Relaxed structures: MoReS2Te2

Biaxial strain was applied to MoReS2Te2 in the (010) plane. Positive strain is tensile. Indices refer to the conventional cell of the ordered crystal (Imm2). On the cubic axes of the simpler crystal in which Mo and Re aren't told apart, (010) is of the type {110}. The atoms and the rest of the lattice relaxed, so that the only stress is the imposed one.

MoReS2Te2 (Imm2), -1% biaxial strain in the (010) plane, relaxed in r2SCAN (VASP):
{"group": "Imm2", "cell": {"a": 6.945, "b": 7.413, "c": 10.224}, "sites": [["Mo", "4d", 0, 0.1891, 0.0949], ["Re", "4c", 0.1967, 0, 0.9022], ["S", "4c", 0.2343, 0.5, 0.6275], ["S", "4d", 0, 0.2529, 0.8707], ["Te", "4c", 0.2479, 0.5, 0.1328], ["Te", "4d", 0, 0.258, 0.3719]]}

MoReS2Te2 (Imm2), -1% biaxial strain in the (010) plane, relaxed in PBEsol (VASP):
{"group": "Imm2", "cell": {"a": 6.881, "b": 7.299, "c": 10.084}, "sites": [["Mo", "4d", 0, 0.3091, 0.0958], ["Re", "4c", 0.1973, 0.5, 0.902], ["S", "4c", 0.2317, 0, 0.6296], ["S", "4d", 0, 0.2434, 0.8689], ["Te", "4c", 0.2483, 0, 0.131], ["Te", "4d", 0, 0.2445, 0.3727]]}

MoReS2Te2 (Imm2), +1% biaxial strain in the (010) plane, relaxed in r2SCAN (VASP):
{"group": "Imm2", "cell": {"a": 7.085, "b": 7.284, "c": 10.431}, "sites": [["Mo", "4d", 0, 0.1909, 0.0939], ["Re", "4c", 0.1949, 0, 0.903], ["S", "4c", 0.2372, 0.5, 0.6238], ["S", "4d", 0, 0.2564, 0.8736], ["Te", "4c", 0.2498, 0, 0.6367], ["Te", "4d", 0, 0.2579, 0.3691]]}

MoReS2Te2 (Imm2), +1% biaxial strain in the (010) plane, relaxed in PBEsol (VASP):
{"group": "Imm2", "cell": {"a": 7.02, "b": 7.163, "c": 10.288}, "sites": [["Mo", "4d", 0, 0.1928, 0.9052], ["Re", "4c", 0.1955, 0, 0.0971], ["S", "4c", 0.2345, 0.5, 0.3742], ["S", "4d", 0, 0.2604, 0.1281], ["Te", "4c", 0.2489, 0, 0.365], ["Te", "4d", 0, 0.2556, 0.6304]]}

MoReS2Te2 (Imm2), +2% biaxial strain in the (010) plane, relaxed in r2SCAN (VASP):
{"group": "Imm2", "cell": {"a": 7.155, "b": 7.213, "c": 10.534}, "sites": [["Mo", "4d", 0, 0.1919, 0.9065], ["Re", "4c", 0.194, 0, 0.0964], ["S", "4c", 0.2385, 0.5, 0.378], ["S", "4d", 0, 0.2582, 0.125], ["Te", "4c", 0.2484, 0, 0.3615], ["Te", "4d", 0, 0.2579, 0.6325]]}

MoReS2Te2 (Imm2), +2% biaxial strain in the (010) plane, relaxed in PBEsol (VASP):
{"group": "Imm2", "cell": {"a": 7.09, "b": 7.091, "c": 10.39}, "sites": [["Mo", "4d", 0, 0.194, 0.9055], ["Re", "4c", 0.1946, 0, 0.0965], ["S", "4c", 0.2359, 0.5, 0.3761], ["S", "4d", 0, 0.2623, 0.1266], ["Te", "4c", 0.2473, 0, 0.363], ["Te", "4d", 0, 0.2558, 0.6322]]}

MoReS2Te2 (Imm2), +2% biaxial strain in the (010) plane, other dimensions held, relaxed in r2SCAN (VASP):
{"group": "Imm2", "cell": {"a": 7.155, "b": 7.348, "c": 10.534}, "sites": [["Mo", "4d", 0, 0.19, 0.9067], ["Re", "4c", 0.1942, 0, 0.0967], ["S", "4c", 0.2398, 0.5, 0.3778], ["S", "4d", 0, 0.2537, 0.1253], ["Te", "4c", 0.2483, 0.5, 0.8621], ["Te", "4d", 0, 0.2601, 0.6314]]}

MoReS2Te2 (Imm2), +2% biaxial strain in the (010) plane, other dimensions held, relaxed in PBEsol (VASP):
{"group": "Imm2", "cell": {"a": 7.09, "b": 7.231, "c": 10.39}, "sites": [["Mo", "4d", 0, 0.192, 0.9056], ["Re", "4c", 0.1948, 0, 0.0968], ["S", "4c", 0.2373, 0.5, 0.3758], ["S", "4d", 0, 0.2575, 0.1268], ["Te", "4c", 0.249, 0.5, 0.8637], ["Te", "4d", 0, 0.2582, 0.6312]]}
